Pb2TiNbO6 (Pmm2)

This crystal was built from Pb2BiNbO6 (Pmm2; itself made from PbTiO3 by substitution) by replacing Bi by Ti.

Method
The geometry is from rev-vdW-DF2 (VASP, 520 eV cutoff) under symmetry constraints.

Computing times, on virtual CPUs of a shared server
Method | k-points | One run
rev-vdW-DF2 (VASP) | 8×4×6 | 3.3 min on 12 CPUs
r2SCAN+rVV10 (VASP) | 8×4×6 | 10 min on 4 CPUs
One run is the wall time to compute the 10-atom cell from scratch, at fixed geometry with those k-points, plus any analysis of its bands, orbitals and charges, which differs between methods.

The cell's proportions changed by 39% as it relaxed. The density of states is a broadened average over interpolated bands, and can be 20% or more from the value at the Fermi level itself.

Structure
Orthorhombic, Pmm2 (No. 25), with a = 4.013 Å, b = 8.023 Å, c = 4.005 Å
O 2h (1/2, 0.252, 0.473), 1a (0, 0, 0.470), 1c (1/2, 0, 0.966), 1b (0, 1/2, 0.474), 1d (1/2, 1/2, 0.967)
Nb 1c (1/2, 0, 0.463)
Pb 2g (0, 0.268, 0.937)
Ti 1d (1/2, 1/2, 0.460)

Properties
Property | rev-vdW-DF2
Formation energy (eV/atom) | −2.389
Volume per atom (Å³) | 12.89
Density of states at E_F (states/eV per atom) | 0.25

It has no band gap in rev-vdW-DF2, and the states at the Fermi level are mainly Ti d and Nb d.